Relaxed structures: NbRh3

In NbRh3, every Nb atom was replaced by Ti, Fe or Ta. Each began in the structure of NbRh3, and the atoms and the lattice relaxed within its symmetry.

TiRh3 (P63/mmc), relaxed in r2SCAN:
{"group": "P6_3/mmc", "cell": {"a": 5.459, "c": 4.334}, "sites": [["Rh", "6h", 0.1662, 0.3325, 0.75], ["Ti", "2c", "1/3", "2/3", 0.25]]}

TiRh3 (P63/mmc), relaxed in PBEsol:
{"group": "P6_3/mmc", "cell": {"a": 5.426, "c": 4.315}, "sites": [["Rh", "6h", 0.1662, 0.3324, 0.75], ["Ti", "2c", "1/3", "2/3", 0.25]]}

FeRh3 (P63/mmc), spin-polarized, not the ground state, relaxed in r2SCAN:
{"group": "P6_3/mmc", "cell": {"a": 5.37, "c": 4.328}, "sites": [["Fe", "2c", "1/3", "2/3", 0.25], ["Rh", "6h", 0.1675, 0.3351, 0.75]]}

FeRh3 (P63/mmc), held on the lattice of NbRh3, spin-polarized, relaxed in r2SCAN:
{"group": "P6_3/mmc", "cell": {"a": 5.501, "c": 4.412}, "sites": [["Fe", "2c", "1/3", "2/3", 0.25], ["Rh", "6h", 0.1674, 0.3348, 0.75]]}

FeRh3 (P63/mmc), held on the lattice of NbRh3, spin-polarized, relaxed in PBEsol:
{"group": "P6_3/mmc", "cell": {"a": 5.469, "c": 4.391}, "sites": [["Fe", "2c", "1/3", "2/3", 0.25], ["Rh", "6h", 0.1679, 0.3357, 0.75]]}
